Computed properties of Fe2AlSn (R-3m)

This crystal was modelled from FeAl (Pm-3m) by making a 2 + 2 superlattice of Al and Sn (111) planes.

How was it computed?
The DFT code relaxed the cell in PBEsol, with the DFT code's soft PAW datasets, plane waves to 420 eV, Gaussian smearing of 0.1 eV. A copy was also relaxed with the machine-learned potential PET-OMat-S and r2SCAN.

Computing times, on virtual CPUs of a shared AMD EPYC server
Method | k-points | One run
PBEsol | 11×11×11 | 3 min on 1 CPU
r2SCAN | 11×11×11 | 2.7 min on 2 CPUs
PET-OMat-S | n/a | under 1 s on 1 CPU
One run is the wall time to compute the 8-atom cell from scratch, at fixed geometry with those k-points, plus any analysis of its bands, orbitals and charges, which differs between methods.

The density of states is a broadened average over interpolated bands, and can be 20% or more from the value at the Fermi level itself. The spins were started parallel, and another order may lie lower.

Where are the atoms?
The crystal is trigonal, R-3m (No. 166, hexagonal axes), with a = 4.176 Å, c = 20.706 Å. Its sites are Sn 6c (0, 0, 0.1212); Al 6c (0, 0, 0.3705); Fe 6c (0, 0, 0.2525), 3b (0, 0, 1/2), 3a (0, 0, 0).

What does the calculation predict?
Property | PBEsol | PET-OMat-S | r2SCAN
Formation energy (eV/atom) | −0.067 | 0.003 | n/a
Spin moment per atom (μB) | 0.09 | n/a | 0.99
Volume per atom (Å³) | 13.03 | 13.55 | n/a
Bulk modulus (GPa) | 184 | 148 | n/a
Density of states within 0.4 eV of E_F (states/eV per atom) | 1.04 | n/a | 0.82
Shear modulus (GPa) | 96 | 76 | n/a
Debye temperature from elasticity (K) | 482 | 431 | n/a

It has no band gap in PBEsol, and the states at the Fermi level are mainly Fe d.

What is known of its stability?
At 0 K, PBEsol finds no imaginary vibration at the zone centre, though r2SCAN finds a vibration that is very soft or unstable.